Mg5Cu4Zn (P4/mmm)

The starting structure is a calculated one from the Alexandria database (agm006115472).

How was it computed?
VASP relaxed the cell in r2SCAN, with PBE PAW potentials (Mg, Cu, Zn), a 500 eV cutoff, Gaussian smearing of 0.1 eV. A copy was also relaxed with PBEsol (VASP) and the machine-learned potential MACE-MPA-0.

Computing times, on virtual CPUs of a shared Intel Xeon server
Method | k-points | One run
r2SCAN (VASP) | 10×10×2 | not given
r2SCAN (GPAW) | 10×10×2 | 5.1 min on 8 CPUs
PBEsol (VASP) | 10×10×2 | not given
HSE06 (VASP) | 10×10×2 | not given
MACE-MPA-0 | n/a | under 1 s on 1 CPU
One run is the wall time to compute the 10-atom cell from scratch, at fixed geometry with those k-points, plus any analysis of its bands, orbitals and charges, which differs between methods. HSE06 (VASP) takes its exact exchange from every second k-point along each axis.

The density of states is a broadened average over interpolated bands, and can be 20% or more from the value at the Fermi level itself.

What does the calculation predict?
Formation energy (eV/atom): r2SCAN gives −0.074, PBEsol gives −0.067, MACE-MPA-0 gives −0.093
Volume per atom (Å³): r2SCAN gives 15.53, PBEsol gives 15.48, MACE-MPA-0 gives 15.99
Bulk modulus (GPa): PBEsol gives 72, MACE-MPA-0 gives 60
Density of states at E_F (states/eV per atom): r2SCAN gives 0.30, PBEsol gives 0.31
Highest phonon at Γ (cm⁻¹): PBEsol gives 282, MACE-MPA-0 gives 261

It has no band gap in r2SCAN. It has none in HSE06 either.

What is known of its stability?
At 0 K, MACE-MPA-0 finds no imaginary vibration in a supercell of 40 atoms.

Where are the atoms?
The crystal is tetragonal (P4/mmm). Its primitive cell in extended XYZ format, in Å:
10
Lattice="3.1238 0 0 0 3.1238 0 0 0 15.9158" pbc="T T T"
Mg 0 0 0
Mg 0 0 3.115
Mg 0 0 12.801
Mg 0 0 6.218
Mg 0 0 9.698
Cu 1.562 1.562 1.557
Cu 1.562 1.562 14.359
Cu 1.562 1.562 4.666
Cu 1.562 1.562 11.25
Zn 1.562 1.562 7.958